Crystal record: CaSb2RuO6 (R3)

This crystal was modelled from CaBi2RuO6 (R3) by replacing Bi by Sb.

Structure relaxed by PBEsol in our DFT code. Also run on that structure: MS0 (VASP). Relaxed separately: the machine-learned potential SevenNet-l3i5.

Computing times, on virtual CPUs of a shared AMD EPYC server
Method | k-points | One run
PBEsol (our DFT code) | 7×7×7 | 1.9 min on 1 CPU
MS0 (VASP) | 7×7×7 | not given
r2SCAN (our DFT code) | 7×7×7 | 2 min on 1 CPU
HISS (our DFT code) | 7×7×7 | 2 min on 12 CPUs
HSE06 (our DFT code) | 7×7×7 | 2.7 min on 12 CPUs
HSE06 (VASP) | 4×4×4 | not given
SevenNet-l3i5 | n/a | under 1 s on 1 CPU
PBEsol+DMFT (w2dynamics) | 8×8×8 | not given
One run is the wall time to compute the 10-atom cell from scratch, at fixed geometry with those k-points, plus any analysis of its bands, orbitals and charges, which differs between methods. DMFT's k-points and times are for primitive cells, which can have fewer atoms, and one run covers its bands and all the iterations of its loop.

PBEsol often misses the gap of magnetic compounds like this one. MS0 is the first meta-GGA “made simple”. The density of states is a broadened average over interpolated bands, and can be 20% or more from the value at the Fermi level itself. Bulk CaSb2RuO6 was computed with parallel spins. At its relaxed geometry under PBEsol, the lower of two antiparallel starts ends within 15 meV per magnetic atom, so the true order is left open.

The crystal is trigonal (R3). Its primitive cell in JSON:
{"lattice_angstrom": [[2.8834, 1.6648, 4.8591], [-2.8834, 1.6648, 4.8591], [0.0, -3.3295, 4.8591]], "species": ["O", "O", "O", "O", "O", "O", "Ca", "Ru", "Sb", "Sb"], "fractional": [[0.801, 0.648, 0.2055], [0.648, 0.2055, 0.801], [0.2055, 0.801, 0.648], [0.6702, 0.1644, 0.3489], [0.1644, 0.3489, 0.6702], [0.3489, 0.6702, 0.1644], [0.0036, 0.0036, 0.0036], [0.4849, 0.4849, 0.4849], [0.7948, 0.7948, 0.7948], [0.2899, 0.2899, 0.2899]]}

Property | PBEsol | SevenNet-l3i5 | MS0
Formation energy (eV/atom) | −1.470 | −1.441 | n/a
Spin moment per atom (μB) | 0.20 | n/a | 0.20
Volume per atom (Å³) | 13.99 | 15.09 | n/a
Bulk modulus (GPa) | 43 | 27 | n/a
Density of states within 0.4 eV of E_F (states/eV per atom) | 0.39 | n/a | 0.32

It has no band gap in PBEsol, and the states at the Fermi level are mainly Ru d and O p. Dynamical mean-field theory (PBEsol+DMFT in w2dynamics; U = 4.8 eV and J = 0.62 eV on Ru d; a static U of 8 eV on O p and 2 eV on Sb p) describes the paramagnet at 600 K. Such results depend on U and J, and a gap is typically 0.6 eV off. The paramagnet is an insulator, whose states are 62% Ru d just below the gap and 80% just above. It has a gap of about 0.5 eV and unscreened d moments of up to 1.7 μB.

At 0 K, PBEsol finds no imaginary vibration at the zone centre. r2SCAN in our DFT code and the hybrid HISS in our DFT code relax the crystal into a higher symmetry, or very nearly so.